Computed properties of PdPtOTe (Pmm2)

This crystal was derived from PdPtSTe (Pmm2; itself made from PtS by substitution) by replacing S by O.

PBEsol: plane-wave DFT (VASP), gave the structure
r2SCAN: meta-GGA DFT (VASP), at the PBEsol geometry

Computing times, on virtual CPUs of a shared server
Method | k-points | One run
PBEsol (VASP) | 10×10×6 | 88 s on 1 CPU
r2SCAN (VASP) | 10×10×6 | 2.9 min on 2 CPUs
One run is the wall time to compute the 4-atom cell from scratch, at fixed geometry with those k-points, plus any analysis of its bands, orbitals and charges, which differs between methods.

The density of states is a broadened average over interpolated bands, and can be 20% or more from the value at the Fermi level itself. The orbitals' densities at the program's own Fermi level add up to more than the PBEsol density of states. Two such values in three are over 10% too low, and some by half. The Fermi velocity is from interpolated bands, which at times puts it 10 to 20% too low.

data_PdPtOTe
_symmetry_space_group_name_H-M 'Pmm2'
_symmetry_Int_Tables_number 25
_cell_length_a 3.457
_cell_length_b 3.519
_cell_length_c 6.094
_cell_angle_alpha 90
_cell_angle_beta 90
_cell_angle_gamma 90
loop_
_atom_site_label
_atom_site_fract_x
_atom_site_fract_y
_atom_site_fract_z
O1 0 0 0.7532
Pd1 0.5 0 0.5376
Te1 0 0 0.2469
Pt1 0 0.5 0.9623

Property | Method and value
Formation energy (eV/atom) | PBEsol gives −0.175
Volume per atom (Å³) | PBEsol gives 18.53
Density of states at E_F (states/eV per atom) | PBEsol gives 0.18, r2SCAN gives 0.10
Mean Fermi velocity (10⁵ m/s) | PBEsol gives 2.0

It has no band gap in PBEsol, and the states at the Fermi level are mainly Pt d and Pd d. The machine-learned potential SevenNet-0 has no result, as it relaxes the crystal to another structure.